Relaxed structures: MgLa3O

Hydrostatic pressure was applied to MgLa3O. The atoms and the lattice relaxed at each pressure.

MgLa3O (Pm-3m), relaxed in vdW-DF2 (VASP):
{"group": "Pm-3m", "cell": {"a": 5.24}, "sites": [["La", "3c", 0, 0.5, 0.5], ["Mg", "1a", 0, 0, 0], ["O", "1b", 0.5, 0.5, 0.5]]}

MgLa3O (Pm-3m), at 0.5 GPa, relaxed in r2SCAN (VASP):
{"group": "Pm-3m", "cell": {"a": 5.108}, "sites": [["La", "3c", 0, 0.5, 0.5], ["Mg", "1a", 0, 0, 0], ["O", "1b", 0.5, 0.5, 0.5]]}

MgLa3O (Pm-3m), at 0.5 GPa, relaxed in PBEsol (VASP):
{"group": "Pm-3m", "cell": {"a": 5.031}, "sites": [["La", "3c", 0, 0.5, 0.5], ["Mg", "1a", 0, 0, 0], ["O", "1b", 0.5, 0.5, 0.5]]}

MgLa3O (Pm-3m), at 0.5 GPa, relaxed in vdW-DF2 (VASP):
{"group": "Pm-3m", "cell": {"a": 5.224}, "sites": [["La", "3c", 0, 0.5, 0.5], ["Mg", "1a", 0, 0, 0], ["O", "1b", 0.5, 0.5, 0.5]]}

MgLa3O (Pm-3m), at 1 GPa, relaxed in r2SCAN (VASP):
{"group": "Pm-3m", "cell": {"a": 5.094}, "sites": [["La", "3c", 0, 0.5, 0.5], ["Mg", "1a", 0, 0, 0], ["O", "1b", 0.5, 0.5, 0.5]]}

MgLa3O (Pm-3m), at 1 GPa, relaxed in PBEsol (VASP):
{"group": "Pm-3m", "cell": {"a": 5.018}, "sites": [["La", "3c", 0, 0.5, 0.5], ["Mg", "1a", 0, 0, 0], ["O", "1b", 0.5, 0.5, 0.5]]}

MgLa3O (Pm-3m), at 1 GPa, relaxed in vdW-DF2 (VASP):
{"group": "Pm-3m", "cell": {"a": 5.208}, "sites": [["La", "3c", 0, 0.5, 0.5], ["Mg", "1a", 0, 0, 0], ["O", "1b", 0.5, 0.5, 0.5]]}

MgLa3O (Pm-3m), at 2 GPa, relaxed in r2SCAN (VASP):
{"group": "Pm-3m", "cell": {"a": 5.068}, "sites": [["La", "3c", 0, 0.5, 0.5], ["Mg", "1a", 0, 0, 0], ["O", "1b", 0.5, 0.5, 0.5]]}

MgLa3O (Pm-3m), at 2 GPa, relaxed in PBEsol (VASP):
{"group": "Pm-3m", "cell": {"a": 4.993}, "sites": [["La", "3c", 0, 0.5, 0.5], ["Mg", "1a", 0, 0, 0], ["O", "1b", 0.5, 0.5, 0.5]]}

MgLa3O (Pm-3m), at 2 GPa, relaxed in vdW-DF2 (VASP):
{"group": "Pm-3m", "cell": {"a": 5.178}, "sites": [["La", "3c", 0, 0.5, 0.5], ["Mg", "1a", 0, 0, 0], ["O", "1b", 0.5, 0.5, 0.5]]}
